Relaxed structures: CaBi2TiO6

In CaBi2TiO6, one Bi atom in 6 (3-fold site) was replaced by Zn or Cd. All runs used one cell of 30 atoms, in which the atoms and the lattice relaxed.

Zn substituting for Bi (3-fold site) in CaBi2TiO6 (R3), 1 in 6, spin-polarized, relaxed in r2SCAN (VASP):
30
Lattice="-5.6896 0 0 2.8448 -4.9274 0 0 0 14.5253" pbc="T T T"
Ca 0 0 0.126
O -2.082 -2.944 0.898
O -4.353 -1.653 0.898
O -2.099 -0.331 0.898
Bi 0 -3.285 1.652
Ti -2.845 -1.642 2.475
O -3.693 -3.134 3.264
O -1.128 -1.631 3.264
O -3.713 -0.162 3.264
Zn 0 0 4.089
Ca 0 -3.285 4.746
O 1.308 -4.885 5.73
O -2.04 -3.617 5.73
O 0.732 -1.352 5.73
Bi -2.845 -1.642 6.419
Ti 0 0 7.106
O -3.33 -3.311 8.025
O -1.157 -1.228 8.025
O -4.047 -0.388 8.025
Bi 0 -3.285 8.967
Ca -2.845 -1.642 9.647
O 0.598 -4.669 10.635
O -1.497 -3.111 10.635
O 0.9 -2.075 10.635
Bi 0 0 11.35
Ti 0 -3.285 12.077
O -1.182 -4.481 12.96
O 1.627 -3.71 12.96
O -0.445 -1.663 12.96
Bi -2.845 -1.642 13.772

Zn substituting for Bi (3-fold site) in CaBi2TiO6 (R3), 1 in 6, spin-polarized, relaxed in PBEsol (VASP):
30
Lattice="-5.6634 0 0 2.8317 -4.9047 0 0 0 14.4568" pbc="T T T"
Ca 0 0 0.122
O -2.091 -2.942 0.908
O -4.334 -1.623 0.908
O -2.07 -0.34 0.908
Bi 0 -3.27 1.646
Ti -2.832 -1.635 2.46
O -3.693 -3.119 3.252
O -1.116 -1.638 3.252
O -3.687 -0.147 3.252
Zn 0 0 4.058
Ca 0 -3.27 4.728
O 1.304 -4.868 5.697
O -2.036 -3.6 5.697
O 0.732 -1.342 5.697
Bi -2.832 -1.635 6.387
Ti 0 0 7.069
O -3.323 -3.297 7.992
O -1.146 -1.229 7.992
O -4.026 -0.378 7.992
Bi 0 -3.27 8.903
Ca -2.832 -1.635 9.608
O 0.605 -4.649 10.581
O -1.497 -3.104 10.581
O 0.892 -2.056 10.581
Bi 0 0 11.286
Ti 0 -3.27 12.022
O -1.167 -4.471 12.903
O 1.623 -3.68 12.903
O -0.457 -1.659 12.903
Bi -2.832 -1.635 13.7

Cd substituting for Bi (3-fold site) in CaBi2TiO6 (R3), 1 in 6, spin-polarized, relaxed in r2SCAN (VASP):
30
Lattice="-5.7203 0 0 2.8602 -4.9539 0 0 0 14.6509" pbc="T T T"
Ca 0 0 0.028
O -2.202 -3.008 0.927
O -4.365 -1.543 0.927
O -2.014 -0.402 0.927
Bi 0 -3.303 1.628
Ti -2.86 -1.651 2.415
O -3.907 -3.024 3.225
O -1.148 -1.871 3.225
O -3.526 -0.058 3.225
Cd 0 0 4.005
Ca 0 -3.303 4.838
O 1.289 -4.923 5.852
O -2.048 -3.609 5.852
O 0.759 -1.376 5.852
Bi -2.86 -1.651 6.563
Ti 0 0 7.208
O -3.34 -3.337 8.141
O -1.16 -1.224 8.141
O -4.08 -0.393 8.141
Bi 0 -3.303 9.056
Ca -2.86 -1.651 9.772
O 0.619 -4.681 10.715
O -1.504 -3.15 10.715
O 0.884 -2.077 10.715
Bi 0 0 11.427
Ti 0 -3.303 12.17
O -1.173 -4.509 13.043
O 1.631 -3.715 13.043
O -0.459 -1.683 13.043
Bi -2.86 -1.651 13.931

Cd substituting for Bi (3-fold site) in CaBi2TiO6 (R3), 1 in 6, spin-polarized, relaxed in PBEsol (VASP):
30
Lattice="-5.6929 0 0 2.8464 -4.9302 0 0 0 14.5809" pbc="T T T"
Ca 0 0 0.032
O -2.189 -2.999 0.925
O -4.349 -1.535 0.925
O -2.001 -0.396 0.925
Bi 0 -3.287 1.616
Ti -2.846 -1.643 2.406
O -3.885 -3.014 3.217
O -1.141 -1.857 3.217
O -3.514 -0.059 3.217
Cd 0 0 3.979
Ca 0 -3.287 4.809
O 1.284 -4.9 5.822
O -2.039 -3.592 5.822
O 0.756 -1.368 5.822
Bi -2.846 -1.643 6.532
Ti 0 0 7.171
O -3.332 -3.323 8.11
O -1.149 -1.224 8.11
O -4.058 -0.383 8.11
Bi 0 -3.287 8.992
Ca -2.846 -1.643 9.733
O 0.624 -4.661 10.662
O -1.502 -3.14 10.662
O 0.878 -2.059 10.662
Bi 0 0 11.363
Ti 0 -3.287 12.114
O -1.157 -4.501 12.984
O 1.63 -3.682 12.984
O -0.472 -1.677 12.984
Bi -2.846 -1.643 13.847
